TiCrSi4C6 (Pmm2)

TiCrSi4C6 was modelled from ZrMoSi4C6 (Pmm2; itself made from SiC by substitution) by replacing Zr by Ti, then replacing Mo by Cr.

The geometry is from r2SCAN (our DFT code, 500 eV cutoff) under symmetry constraints. Values from PBEsol (our DFT code) and the machine-learned potential MACE-MPA-0 follow a separate relaxation.

Computing times, on virtual CPUs of a shared AMD EPYC server
Method | k-points | One run
r2SCAN (our DFT code) | 10×10×2 | 2.4 min on 1 CPU
PBEsol (our DFT code) | 10×10×2 | 86 s on 1 CPU
r2SCAN+SOC (VASP) | 10×10×2 | not given
TPSS (VASP) | 10×10×2 | not given
HSE06 (our DFT code) | 10×10×2 | 1.9 min on 6 CPUs
MACE-MPA-0 | n/a | under 1 s on 1 CPU
One run is the wall time to compute the 12-atom cell from scratch, at fixed geometry with those k-points, plus any analysis of its bands, orbitals and charges, which differs between methods.

r2SCAN tends to overstate a metal's moments. The formation energy's elemental references include diamond-cubic C. The density of states is a broadened average over interpolated bands, and can be 20% or more from the value at the Fermi level itself. Bulk TiCrSi4C6 was computed with parallel spins. At its relaxed geometry under PBEsol, one antiparallel start ends within 15 meV per magnetic atom, so the true order is left open. That test may not hold for r2SCAN, which finds much larger moments.

The crystal is orthorhombic, Pmm2 (No. 25), with a = 3.124 Å, b = 3.126 Å, c = 13.445 Å. Its sites are C 1a (0, 0, 0.9920), 1d (1/2, 1/2, 0.8317), 1a (0, 0, 0.6715), 1d (1/2, 1/2, 0.5117), 1a (0, 0, 0.3423), 1d (1/2, 1/2, 0.1521); Si 1b (0, 1/2, 0.7516), 1c (1/2, 0, 0.5898), 1b (0, 1/2, 0.0735), 1c (1/2, 0, 0.9120); Ti 1c (1/2, 0, 0.2477); Cr 1b (0, 1/2, 0.4241).

At 0 K, r2SCAN finds no imaginary vibration at the zone centre.

Property | r2SCAN | PBEsol | MACE-MPA-0
Formation energy (eV/atom) | −0.160 | −0.048 | −0.105
Spin moment per atom (μB) | 0.17 | 0.09 | n/a
Volume per atom (Å³) | 10.94 | 10.76 | 10.95
Bulk modulus (GPa) | n/a | 200 | 187
Density of states within 0.4 eV of E_F (states/eV per atom) | 0.13 | 0.26 | n/a

It has no band gap in r2SCAN, and the states at the Fermi level are mainly Cr d, Ti d and C p.